Relaxed structures: NiAl

In NiAl, one Ni atom in 16 was replaced by Li, Co or Zn. All runs used one cell of 32 atoms, in which the atoms and the lattice relaxed.

Li substituting for Ni in NiAl (Pm-3m), 1 in 16, relaxed in PBE (Quantum ESPRESSO):
{"group": "Fm-3m", "cell": {"a": 11.598}, "sites": [["Al", "32f", 0.1246, 0.1246, 0.3754], ["Al", "32f", 0.127, 0.127, 0.127], ["Li", "4a", 0, 0, 0], ["Ni", "4b", 0, 0, 0.5], ["Ni", "8c", 0.25, 0.25, 0.25], ["Ni", "24d", 0, 0.25, 0.25], ["Ni", "24e", 0, 0, 0.2482]]}

Co substituting for Ni in NiAl (Pm-3m), 1 in 16, relaxed in PBE (Quantum ESPRESSO):
{"group": "Fm-3m", "cell": {"a": 11.561}, "sites": [["Al", "32f", 0.1246, 0.1246, 0.1246], ["Al", "32f", 0.1248, 0.1248, 0.3752], ["Co", "4a", 0, 0, 0], ["Ni", "4b", 0, 0, 0.5], ["Ni", "8c", 0.25, 0.25, 0.25], ["Ni", "24d", 0, 0.25, 0.25], ["Ni", "24e", 0, 0, 0.2483]]}

Zn substituting for Ni in NiAl (Pm-3m), 1 in 16, relaxed in PBE (Quantum ESPRESSO):
{"group": "Fm-3m", "cell": {"a": 11.621}, "sites": [["Al", "32f", 0.1243, 0.1243, 0.3757], ["Al", "32f", 0.1285, 0.1285, 0.1285], ["Ni", "4b", 0, 0, 0.5], ["Ni", "8c", 0.25, 0.25, 0.25], ["Ni", "24d", 0, 0.25, 0.25], ["Ni", "24e", 0, 0, 0.2484], ["Zn", "4a", 0, 0, 0]]}
